Relaxed structures: SrSnAs

In SrSnAs, a fraction x of the As atoms was replaced by P. Every composition used one cell of 12 atoms with 4 of these sites, and the atoms and the lattice relaxed.

SrSnAs (P21/m), relaxed in PBEsol (our DFT code):
{"group": "P2_1/m", "cell": {"a": 4.276, "b": 4.187, "c": 9.685, "beta": 102.73}, "sites": [["As", "2e", 0.4625, 0.75, 0.9246], ["Sn", "2e", 0.2675, 0.25, 0.535], ["Sr", "2e", 0.0946, 0.75, 0.1895]]}

SrSnAs (started in P21/m), relaxed in vdW-DF2 (VASP):
{"group": "Cmcm", "cell": {"a": 4.443, "b": 19.805, "c": 4.468}, "sites": [["As", "4c", 0, 0.463, 0.75], ["Sn", "4c", 0, 0.2685, 0.25], ["Sr", "4c", 0, 0.0935, 0.75]]}

SrSnAs (started in P21/m), relaxed in r2SCAN (our DFT code):
{"group": "Cmcm", "cell": {"a": 4.303, "b": 19.372, "c": 4.23}, "sites": [["As", "4c", 0, 0.4642, 0.25], ["Sn", "4c", 0, 0.2671, 0.75], ["Sr", "4c", 0, 0.0952, 0.25]]}

SrSnAs (P21/m), relaxed in HSE06 (our DFT code):
{"group": "P2_1/m", "cell": {"a": 4.314, "b": 4.2, "c": 9.925, "beta": 102.54}, "sites": [["As", "2e", 0.4638, 0.75, 0.9277], ["Sn", "2e", 0.2676, 0.25, 0.5353], ["Sr", "2e", 0.0949, 0.75, 0.1898]]}

Sr4Sn4As3P (Cm), unstable to distortion according to a learned potential, relaxed in r2SCAN (our DFT code):
{"group": "Cm", "cell": {"a": 8.469, "b": 8.622, "c": 9.945, "beta": 102.29}, "sites": [["As", "2a", 0.3893, 0, 0.0566], ["As", "4b", 0.3593, 0.2661, 0.938], ["P", "2a", 0.3917, 0.5, 0.0672], ["Sn", "2a", 0.2566, 0, 0.5287], ["Sn", "2a", 0.2575, 0.5, 0.5266], ["Sn", "4b", 0.4932, 0.2492, 0.4726], ["Sr", "2a", 0.0771, 0.5, 0.8144], ["Sr", "2a", 0.08, 0, 0.8146], ["Sr", "4b", 0.1713, 0.2497, 0.1853]]}

Sr2Sn2AsP (Pm), relaxed in PBEsol (our DFT code):
{"group": "Pm", "cell": {"a": 4.242, "b": 4.101, "c": 9.698, "beta": 102.61}, "sites": [["As", "1b", 0.4648, 0.5, 0.9297], ["P", "1a", 0.5341, 0, 0.0683], ["Sn", "1a", 0.2685, 0, 0.5369], ["Sn", "1b", 0.7325, 0.5, 0.4649], ["Sr", "1a", 0.9064, 0, 0.8128], ["Sr", "1b", 0.0937, 0.5, 0.1874]]}

Sr2Sn2AsP (Pm), relaxed in vdW-DF2 (VASP):
{"group": "Pm", "cell": {"a": 4.365, "b": 4.447, "c": 10.153, "beta": 102.4}, "sites": [["As", "1a", 0.532, 0, 0.0642], ["P", "1b", 0.4692, 0.5, 0.9384], ["Sn", "1a", 0.2664, 0, 0.5327], ["Sn", "1b", 0.7332, 0.5, 0.4662], ["Sr", "1a", 0.9089, 0, 0.818], ["Sr", "1b", 0.0902, 0.5, 0.1805]]}

Sr2Sn2AsP (Pm), relaxed in r2SCAN (our DFT code):
{"group": "Pm", "cell": {"a": 4.217, "b": 4.269, "c": 9.931, "beta": 102.25}, "sites": [["As", "1a", 0.5302, 0, 0.0605], ["P", "1b", 0.4709, 0.5, 0.9417], ["Sn", "1a", 0.2636, 0, 0.5271], ["Sn", "1b", 0.7358, 0.5, 0.4716], ["Sr", "1a", 0.9079, 0, 0.8159], ["Sr", "1b", 0.0915, 0.5, 0.1831]]}

Sr2Sn2AsP (Pm), relaxed in HSE06 (our DFT code):
{"group": "Pm", "cell": {"a": 4.274, "b": 4.123, "c": 9.917, "beta": 102.4}, "sites": [["As", "1b", 0.4662, 0.5, 0.9328], ["P", "1a", 0.5326, 0, 0.0657], ["Sn", "1a", 0.2686, 0, 0.5363], ["Sn", "1b", 0.733, 0.5, 0.4652], ["Sr", "1a", 0.9063, 0, 0.8125], ["Sr", "1b", 0.0934, 0.5, 0.1875]]}

Sr4Sn4AsP3 (Cm), relaxed in r2SCAN (our DFT code):
{"group": "Cm", "cell": {"a": 8.413, "b": 8.436, "c": 9.961, "beta": 102.19}, "sites": [["As", "2a", 0.3869, 0.5, 0.0472], ["P", "2a", 0.3921, 0, 0.0684], ["P", "4b", 0.3614, 0.2251, 0.946], ["Sn", "2a", 0.2568, 0, 0.5247], ["Sn", "2a", 0.2573, 0.5, 0.5309], ["Sn", "4b", 0.4926, 0.2508, 0.4706], ["Sr", "2a", 0.0779, 0.5, 0.8152], ["Sr", "2a", 0.0796, 0, 0.815], ["Sr", "4b", 0.1707, 0.2503, 0.1827]]}

SrSnP (P21/m), relaxed in PBEsol (our DFT code):
{"group": "P2_1/m", "cell": {"a": 4.15, "b": 4.122, "c": 9.747, "beta": 102.28}, "sites": [["P", "2e", 0.4721, 0.25, 0.9441], ["Sn", "2e", 0.2655, 0.75, 0.5311], ["Sr", "2e", 0.0909, 0.25, 0.1819]]}

SrSnP (P21/m), relaxed in vdW-DF2 (VASP):
{"group": "P2_1/m", "cell": {"a": 4.328, "b": 4.319, "c": 10.144, "beta": 102.31}, "sites": [["P", "2e", 0.4717, 0.25, 0.9431], ["Sn", "2e", 0.2674, 0.75, 0.5348], ["Sr", "2e", 0.0895, 0.25, 0.1791]]}

SrSnP (P21/m), relaxed in r2SCAN (our DFT code):
{"group": "P2_1/m", "cell": {"a": 4.188, "b": 4.159, "c": 9.931, "beta": 102.16}, "sites": [["P", "2e", 0.473, 0.25, 0.9459], ["Sn", "2e", 0.265, 0.75, 0.53], ["Sr", "2e", 0.091, 0.25, 0.1821]]}

SrSnP (P21/m), relaxed in HSE06 (our DFT code):
{"group": "P2_1/m", "cell": {"a": 4.181, "b": 4.146, "c": 9.945, "beta": 102.13}, "sites": [["P", "2e", 0.473, 0.25, 0.9458], ["Sn", "2e", 0.2651, 0.75, 0.5303], ["Sr", "2e", 0.0902, 0.25, 0.1806]]}
